Relaxed structures: Ga3Al3N4As2

A uniaxial stress strained Ga3Al3N4As2 along [010]. Positive strain is tensile. Indices refer to the conventional cell of the ordered crystal (Pmm2). On the tetragonal axes of the simpler crystal in which Al and Ga aren't told apart, [010] is of the type <100>. The atoms and the rest of the lattice relaxed, so that the only stress is the imposed one.

Ga3Al3N4As2 (Pmm2), -1% uniaxial strain along [010], relaxed in r2SCAN (VASP):
{"group": "Pmm2", "cell": {"a": 3.422, "b": 3.429, "c": 14.414}, "sites": [["Al", "1d", 0.5, 0.5, 0.1803], ["Al", "1d", 0.5, 0.5, 0.4563], ["Al", "1d", 0.5, 0.5, 0.8189], ["As", "1c", 0.5, 0, 0.568], ["As", "1c", 0.5, 0, 0.9319], ["Ga", "1a", 0, 0, 0.0425], ["Ga", "1a", 0, 0, 0.3163], ["Ga", "1a", 0, 0, 0.6781], ["N", "1b", 0, 0.5, 0.118], ["N", "1b", 0, 0.5, 0.3904], ["N", "1b", 0, 0.5, 0.7543], ["N", "1c", 0.5, 0, 0.2451]]}

Ga3Al3N4As2 (Pmm2), -1% uniaxial strain along [010], relaxed in PBEsol (VASP):
{"group": "Pmm2", "cell": {"a": 3.402, "b": 3.403, "c": 14.591}, "sites": [["Al", "1d", 0.5, 0.5, 0.1804], ["Al", "1d", 0.5, 0.5, 0.4547], ["Al", "1d", 0.5, 0.5, 0.8176], ["As", "1c", 0.5, 0, 0.5682], ["As", "1c", 0.5, 0, 0.9324], ["Ga", "1a", 0, 0, 0.044], ["Ga", "1a", 0, 0, 0.3165], ["Ga", "1a", 0, 0, 0.6799], ["N", "1b", 0, 0.5, 0.1176], ["N", "1b", 0, 0.5, 0.3896], ["N", "1b", 0, 0.5, 0.7538], ["N", "1c", 0.5, 0, 0.2453]]}

Ga3Al3N4As2 (Pmm2), +1% uniaxial strain along [010], relaxed in r2SCAN (VASP):
{"group": "Pmm2", "cell": {"a": 3.408, "b": 3.498, "c": 14.287}, "sites": [["Al", "1d", 0.5, 0.5, 0.1809], ["Al", "1d", 0.5, 0.5, 0.4562], ["Al", "1d", 0.5, 0.5, 0.8199], ["As", "1c", 0.5, 0, 0.5666], ["As", "1c", 0.5, 0, 0.931], ["Ga", "1a", 0, 0, 0.0438], ["Ga", "1a", 0, 0, 0.3163], ["Ga", "1a", 0, 0, 0.6792], ["N", "1b", 0, 0.5, 0.1183], ["N", "1b", 0, 0.5, 0.3893], ["N", "1b", 0, 0.5, 0.7542], ["N", "1c", 0.5, 0, 0.2443]]}

Ga3Al3N4As2 (Pmm2), +1% uniaxial strain along [010], relaxed in PBEsol (VASP):
{"group": "Pmm2", "cell": {"a": 3.38, "b": 3.472, "c": 14.474}, "sites": [["Al", "1d", 0.5, 0.5, 0.1812], ["Al", "1d", 0.5, 0.5, 0.4551], ["Al", "1d", 0.5, 0.5, 0.8187], ["As", "1c", 0.5, 0, 0.5665], ["As", "1c", 0.5, 0, 0.9314], ["Ga", "1a", 0, 0, 0.0454], ["Ga", "1a", 0, 0, 0.3168], ["Ga", "1a", 0, 0, 0.6808], ["N", "1b", 0, 0.5, 0.1177], ["N", "1b", 0, 0.5, 0.3886], ["N", "1b", 0, 0.5, 0.7533], ["N", "1c", 0.5, 0, 0.2446]]}

Ga3Al3N4As2 (Pmm2), +2% uniaxial strain along [010], relaxed in r2SCAN (VASP):
{"group": "Pmm2", "cell": {"a": 3.407, "b": 3.533, "c": 14.211}, "sites": [["Al", "1d", 0.5, 0.5, 0.1812], ["Al", "1d", 0.5, 0.5, 0.4559], ["Al", "1d", 0.5, 0.5, 0.8201], ["As", "1c", 0.5, 0, 0.566], ["As", "1c", 0.5, 0, 0.9309], ["Ga", "1a", 0, 0, 0.0446], ["Ga", "1a", 0, 0, 0.3162], ["Ga", "1a", 0, 0, 0.6795], ["N", "1b", 0, 0.5, 0.1186], ["N", "1b", 0, 0.5, 0.3887], ["N", "1b", 0, 0.5, 0.7541], ["N", "1c", 0.5, 0, 0.244]]}

Ga3Al3N4As2 (Pmm2), +2% uniaxial strain along [010], relaxed in PBEsol (VASP):
{"group": "Pmm2", "cell": {"a": 3.369, "b": 3.506, "c": 14.416}, "sites": [["Al", "1d", 0.5, 0.5, 0.1816], ["Al", "1d", 0.5, 0.5, 0.4551], ["Al", "1d", 0.5, 0.5, 0.8192], ["As", "1c", 0.5, 0, 0.5658], ["As", "1c", 0.5, 0, 0.9307], ["Ga", "1a", 0, 0, 0.0461], ["Ga", "1a", 0, 0, 0.3169], ["Ga", "1a", 0, 0, 0.6814], ["N", "1b", 0, 0.5, 0.1177], ["N", "1b", 0, 0.5, 0.3881], ["N", "1b", 0, 0.5, 0.7531], ["N", "1c", 0.5, 0, 0.2442]]}

Ga3Al3N4As2 (Pmm2), +2% uniaxial strain along [010], other dimensions held, relaxed in r2SCAN (VASP):
{"group": "Pmm2", "cell": {"a": 3.412, "b": 3.533, "c": 14.357}, "sites": [["Al", "1d", 0.5, 0.5, 0.181], ["Al", "1d", 0.5, 0.5, 0.4563], ["Al", "1d", 0.5, 0.5, 0.8202], ["As", "1c", 0.5, 0, 0.5663], ["As", "1c", 0.5, 0, 0.9308], ["Ga", "1a", 0, 0, 0.044], ["Ga", "1a", 0, 0, 0.3164], ["Ga", "1a", 0, 0, 0.6793], ["N", "1b", 0, 0.5, 0.1182], ["N", "1b", 0, 0.5, 0.3892], ["N", "1b", 0, 0.5, 0.7541], ["N", "1c", 0.5, 0, 0.2442]]}

Ga3Al3N4As2 (Pmm2), +2% uniaxial strain along [010], other dimensions held, relaxed in PBEsol (VASP):
{"group": "Pmm2", "cell": {"a": 3.391, "b": 3.506, "c": 14.533}, "sites": [["Al", "1d", 0.5, 0.5, 0.1814], ["Al", "1d", 0.5, 0.5, 0.4553], ["Al", "1d", 0.5, 0.5, 0.8191], ["As", "1c", 0.5, 0, 0.5661], ["As", "1c", 0.5, 0, 0.931], ["Ga", "1a", 0, 0, 0.0455], ["Ga", "1a", 0, 0, 0.3168], ["Ga", "1a", 0, 0, 0.6809], ["N", "1b", 0, 0.5, 0.1177], ["N", "1b", 0, 0.5, 0.3885], ["N", "1b", 0, 0.5, 0.7533], ["N", "1c", 0.5, 0, 0.2445]]}
